Relaxed structures: Y2Cr2C3

In Y2Cr2C3, one C atom in 12 (3-fold site) was replaced by B, N or P. All runs used one cell of 28 atoms, in which the atoms and the lattice relaxed.

Y2Cr2C3 (C2/m), relaxed in r2SCAN+rVV10:
{"group": "C2/m", "cell": {"a": 10.357, "b": 3.368, "c": 5.536, "beta": 105.59}, "sites": [["C", "2a", 0, 0, 0], ["C", "4i", 0.2132, 0.5, 0.7731], ["Cr", "4i", 0.1569, 0, 0.8918], ["Y", "4i", 0.1051, 0.5, 0.318]]}

B substituting for C (3-fold site) in Y2Cr2C3 (C2/m), 1 in 12, relaxed in r2SCAN:
28
Lattice="-1.4832 3.4138 5.3482 -1.4832 -3.4138 5.3482 10.3782 0 -0.0173" pbc="T T T"
C 0.014 0 0.011
Cr 8.592 0 0.574
B 2.781 0 1.157
Y 5.76 0 1.68
Y 8.273 -1.718 3.636
Y 8.273 1.718 3.636
Y 3.139 0 3.693
C 1.02 -1.695 4.15
C 6.183 0 4.152
C 1.02 1.695 4.15
Cr 0.282 0 4.739
Cr 5.51 -1.727 4.771
Cr 5.51 1.727 4.771
C 3.729 -1.692 5.337
C 8.868 0 5.312
C 3.729 1.692 5.337
Cr 1.923 -1.609 5.893
Cr 7.097 0 5.909
Cr 1.923 1.609 5.893
C 6.381 -1.713 6.54
C 6.381 1.713 6.54
C 1.079 0 6.584
Y -0.883 -1.683 7.041
Y 4.361 0 7.047
Y -0.883 1.683 7.041
Y 1.572 0 9.006
C 4.797 0 9.474
Cr -1.182 0 10.089

B substituting for C (3-fold site) in Y2Cr2C3 (C2/m), 1 in 12, relaxed in PBEsol:
28
Lattice="-1.4828 3.3876 5.3119 -1.4828 -3.3876 5.3119 10.2915 0 -0.0404" pbc="T T T"
C 0.018 0 0.011
Cr 8.518 0 0.561
B 2.754 0 1.153
Y 5.712 0 1.655
Y 8.191 -1.703 3.593
Y 8.191 1.703 3.593
Y 3.101 0 3.659
C 1.016 -1.68 4.103
C 6.13 0 4.096
C 1.016 1.68 4.103
Cr 5.457 -1.718 4.714
Cr 0.269 0 4.694
Cr 5.457 1.718 4.714
C 3.685 -1.679 5.29
C 8.779 0 5.255
C 3.685 1.679 5.29
Cr 1.891 -1.589 5.854
Cr 7.018 0 5.857
Cr 1.891 1.589 5.854
C 6.298 -1.702 6.49
C 1.032 0 6.542
C 6.298 1.702 6.49
Y -0.891 -1.671 6.988
Y 4.317 0 6.984
Y -0.891 1.671 6.988
Y 1.533 0 8.939
C 4.754 0 9.383
Cr -1.188 0 10.007

B substituting for C (3-fold site) in Y2Cr2C3 (C2/m), 1 in 12, relaxed in r2SCAN+rVV10:
28
Lattice="-1.4797 3.4035 5.3381 -1.4797 -3.4035 5.3381 10.356 0 -0.0165" pbc="T T T"
C 0.014 0 0.01
Cr 8.574 0 0.576
B 2.769 0 1.16
Y 5.75 0 1.68
Y 8.256 -1.711 3.628
Y 8.256 1.711 3.628
Y 3.13 0 3.683
C 1.025 -1.69 4.138
C 6.179 0 4.139
C 1.025 1.69 4.138
Cr 0.282 0 4.728
Cr 5.498 -1.721 4.758
Cr 5.498 1.721 4.758
C 3.721 -1.687 5.327
C 8.85 0 5.304
C 3.721 1.687 5.327
Cr 1.92 -1.604 5.886
Cr 7.083 0 5.901
Cr 1.92 1.604 5.886
C 6.361 -1.708 6.532
C 6.361 1.708 6.532
C 1.072 0 6.575
Y -0.883 -1.679 7.03
Y 4.351 0 7.035
Y -0.883 1.679 7.03
Y 1.571 0 8.988
C 4.789 0 9.454
Cr -1.178 0 10.068

B substituting for C (3-fold site) in Y2Cr2C3 (C2/m), 1 in 12, relaxed in HSE06:
28
Lattice="-1.4642 3.3474 5.302 -1.4642 -3.3474 5.302 10.474 0 0.0464" pbc="T T T"
C 0.001 0 0.009
Cr 8.681 0 0.609
B 2.754 0 1.154
Y 5.839 0 1.724
Y 8.354 -1.675 3.641
Y 8.354 1.675 3.641
Y 3.152 0 3.669
C 1.122 -1.666 4.153
C 6.369 0 4.159
C 1.122 1.666 4.153
Cr 0.301 0 4.719
Cr 5.577 -1.673 4.774
Cr 5.577 1.673 4.774
C 3.804 -1.657 5.32
C 8.987 0 5.334
C 3.804 1.657 5.32
Cr 1.994 -1.569 5.855
Cr 7.217 0 5.906
Cr 1.994 1.569 5.855
C 6.419 -1.676 6.514
C 1.081 0 6.515
C 6.419 1.676 6.514
Y -0.837 -1.656 7.007
Y 4.45 0 7.046
Y -0.837 1.656 7.007
Y 1.634 0 8.93
C 4.911 0 9.473
Cr -1.141 0 10.029

N substituting for C (3-fold site) in Y2Cr2C3 (C2/m), 1 in 12, relaxed in r2SCAN:
28
Lattice="-1.4835 3.3598 5.3389 -1.4835 -3.3598 5.3389 10.3861 0 -0.0154" pbc="T T T"
C 10.371 0 -0.016
Cr 8.597 0 0.553
N 2.495 0 1.279
Y 5.864 0 1.688
Y 8.291 -1.678 3.633
Y 3.056 0 3.598
Y 8.291 1.678 3.633
C 1.088 -1.696 4.112
C 6.28 0 4.112
C 1.088 1.696 4.112
Cr 5.49 -1.667 4.75
Cr 5.49 1.667 4.75
Cr 0.33 0 4.784
C 3.697 -1.692 5.333
C -1.463 0 5.35
C 3.697 1.692 5.333
Cr 1.913 -1.746 5.918
Cr 7.117 0 5.901
Cr 1.913 1.746 5.918
C 6.349 -1.674 6.536
C 1.264 0 6.502
C 6.349 1.674 6.536
Y -0.857 -1.694 7.031
Y 4.298 0 7.013
Y -0.857 1.694 7.031
Y 1.621 0 8.963
C 4.749 0 9.457
Cr -1.172 0 10.126

N substituting for C (3-fold site) in Y2Cr2C3 (C2/m), 1 in 12, relaxed in PBEsol:
28
Lattice="-1.4828 3.3342 5.2982 -1.4828 -3.3342 5.2982 10.3092 0 -0.0355" pbc="T T T"
C 10.293 0 -0.036
Cr 8.527 0 0.542
N 2.464 0 1.265
Y 5.821 0 1.661
Y 8.217 -1.666 3.588
Y 3.019 0 3.569
Y 8.217 1.666 3.588
C 1.085 -1.683 4.07
C 6.242 0 4.057
C 1.085 1.683 4.07
Cr 5.444 -1.653 4.69
Cr 0.324 0 4.734
Cr 5.444 1.653 4.69
C 3.659 -1.678 5.281
C -1.461 0 5.308
C 3.659 1.678 5.281
Cr 7.05 0 5.847
Cr 1.883 -1.74 5.877
Cr 1.883 1.74 5.877
C 6.275 -1.66 6.478
C 1.236 0 6.457
C 6.275 1.66 6.478
Y 4.255 0 6.947
Y -0.856 -1.678 6.975
Y -0.856 1.678 6.975
Y 1.586 0 8.888
C 4.71 0 9.361
Cr -1.184 0 10.036

N substituting for C (3-fold site) in Y2Cr2C3 (C2/m), 1 in 12, relaxed in r2SCAN+rVV10:
28
Lattice="-1.4795 3.3481 5.3297 -1.4795 -3.3481 5.3297 10.3661 0 -0.0133" pbc="T T T"
C 10.352 0 -0.013
Cr 8.582 0 0.556
N 2.484 0 1.281
Y 5.851 0 1.69
Y 8.277 -1.673 3.626
Y 3.054 0 3.59
Y 8.277 1.673 3.626
C 1.093 -1.69 4.102
C 6.272 0 4.104
C 1.093 1.69 4.102
Cr 5.48 -1.664 4.741
Cr 5.48 1.664 4.741
Cr 0.329 0 4.774
C 3.691 -1.686 5.324
C -1.46 0 5.34
C 3.691 1.686 5.324
Cr 1.911 -1.741 5.911
Cr 7.104 0 5.894
Cr 1.911 1.741 5.911
C 6.332 -1.668 6.53
C 1.256 0 6.496
C 6.332 1.668 6.53
Y -0.854 -1.687 7.023
Y 4.291 0 7.005
Y -0.854 1.687 7.023
Y 1.619 0 8.945
C 4.753 0 9.436
Cr -1.169 0 10.108

N substituting for C (3-fold site) in Y2Cr2C3 (C2/m), 1 in 12, relaxed in HSE06:
28
Lattice="-1.463 3.2961 5.3065 -1.463 -3.2961 5.3065 10.4386 0 0.039" pbc="T T T"
C 10.425 0 0.046
Cr 8.665 0 0.596
N 2.44 0 1.294
Y 5.911 0 1.736
Y 8.344 -1.651 3.647
Y 3.096 0 3.565
Y 8.344 1.651 3.647
C 1.158 -1.662 4.112
C 1.158 1.662 4.112
C 6.356 0 4.157
Cr 5.533 -1.66 4.766
Cr 0.344 0 4.775
Cr 5.533 1.66 4.766
C 3.732 -1.665 5.327
C -1.442 0 5.32
C 3.732 1.665 5.327
Cr 1.967 -1.726 5.889
Cr 7.185 0 5.896
Cr 1.967 1.726 5.889
C 6.375 -1.642 6.514
C 1.266 0 6.465
C 6.375 1.642 6.514
Y -0.804 -1.667 7.015
Y 4.361 0 7.009
Y -0.804 1.667 7.015
Y 1.657 0 8.897
C 4.9 0 9.441
Cr -1.135 0 10.083

P substituting for C (3-fold site) in Y2Cr2C3 (C2/m), 1 in 12, relaxed in r2SCAN:
28
Lattice="-1.5037 3.4436 5.4263 -1.5037 -3.4436 5.4263 10.3745 0 -0.0588" pbc="T T T"
C 0.026 0 0.005
Cr 8.616 0 0.559
P 2.732 0 1.328
Y 5.742 0 1.669
Y 8.25 -1.74 3.661
Y 8.25 1.74 3.661
Y 3.211 0 3.854
C 0.972 -1.703 4.167
C 6.073 0 4.223
C 0.972 1.703 4.167
Cr 5.51 -1.781 4.842
Cr 0.234 0 4.761
Cr 5.51 1.781 4.842
C 8.821 0 5.33
C 3.734 -1.732 5.397
C 3.734 1.732 5.397
Cr 1.9 -1.531 5.887
Cr 7.061 0 5.939
Cr 1.9 1.531 5.887
C 6.398 -1.739 6.604
C 6.398 1.739 6.604
C 1.009 0 6.66
Y -0.934 -1.682 7.127
Y 4.371 0 7.126
Y -0.934 1.682 7.127
Y 1.517 0 9.118
C 4.807 0 9.574
Cr -1.237 0 10.17

P substituting for C (3-fold site) in Y2Cr2C3 (C2/m), 1 in 12, relaxed in PBEsol:
28
Lattice="-1.5012 3.417 5.3873 -1.5012 -3.417 5.3873 10.2869 0 -0.0779" pbc="T T T"
C 0.034 0 0.002
Cr 8.544 0 0.548
P 2.698 0 1.318
Y 5.697 0 1.651
Y 8.173 -1.726 3.618
Y 8.173 1.726 3.618
Y 3.175 0 3.819
C 0.974 -1.684 4.119
C 0.974 1.684 4.119
C 6 0 4.175
Cr 0.225 0 4.715
Cr 5.459 -1.776 4.785
Cr 5.459 1.776 4.785
C 8.731 0 5.271
C 3.691 -1.722 5.353
C 3.691 1.722 5.353
Cr 1.873 -1.515 5.849
Cr 1.873 1.515 5.849
Cr 6.98 0 5.886
C 6.319 -1.727 6.555
C 0.958 0 6.612
C 6.319 1.727 6.555
Y -0.941 -1.668 7.07
Y 4.331 0 7.063
Y -0.941 1.668 7.07
Y 1.477 0 9.045
C 4.775 0 9.482
Cr -1.236 0 10.079

P substituting for C (3-fold site) in Y2Cr2C3 (C2/m), 1 in 12, relaxed in r2SCAN+rVV10:
28
Lattice="-1.4996 3.4329 5.4152 -1.4996 -3.4329 5.4152 10.3518 0 -0.057" pbc="T T T"
C 0.026 0 0.004
Cr 8.597 0 0.563
P 2.72 0 1.327
Y 5.73 0 1.671
Y 8.233 -1.732 3.653
Y 8.233 1.732 3.653
Y 3.203 0 3.843
C 0.978 -1.696 4.155
C 6.069 0 4.209
C 0.978 1.696 4.155
Cr 0.235 0 4.749
Cr 5.499 -1.775 4.83
Cr 5.499 1.775 4.83
C 8.803 0 5.321
C 3.728 -1.727 5.387
C 3.728 1.727 5.387
Cr 1.898 -1.526 5.878
Cr 7.046 0 5.932
Cr 1.898 1.526 5.878
C 6.379 -1.732 6.596
C 6.379 1.732 6.596
C 1 0 6.652
Y -0.933 -1.676 7.115
Y 4.36 0 7.115
Y -0.933 1.676 7.115
Y 1.517 0 9.097
C 4.802 0 9.553
Cr -1.232 0 10.146

P substituting for C (3-fold site) in Y2Cr2C3 (C2/m), 1 in 12, relaxed in HSE06:
28
Lattice="-1.4862 3.4075 5.3687 -1.4862 -3.4075 5.3687 10.4193 0 -0.0122" pbc="T T T"
C 0.034 0 0.009
Cr 8.669 0 0.599
P 2.756 0 1.314
Y 5.75 0 1.684
Y 8.285 -1.725 3.662
Y 8.285 1.725 3.662
Y 3.257 0 3.825
C 1.042 -1.681 4.159
C 1.042 1.681 4.159
C 6.113 0 4.253
Cr 0.243 0 4.711
Cr 5.54 -1.787 4.83
Cr 5.54 1.787 4.83
C 8.873 0 5.315
C 3.783 -1.715 5.358
C 3.783 1.715 5.358
Cr 1.935 -1.497 5.831
Cr 1.935 1.497 5.831
Cr 7.123 0 5.898
C 6.42 -1.722 6.546
C 6.42 1.722 6.546
C 0.994 0 6.568
Y -0.884 -1.669 7.068
Y 4.432 0 7.091
Y -0.884 1.669 7.068
Y 1.544 0 9.002
C 4.918 0 9.519
Cr -1.203 0 10.086
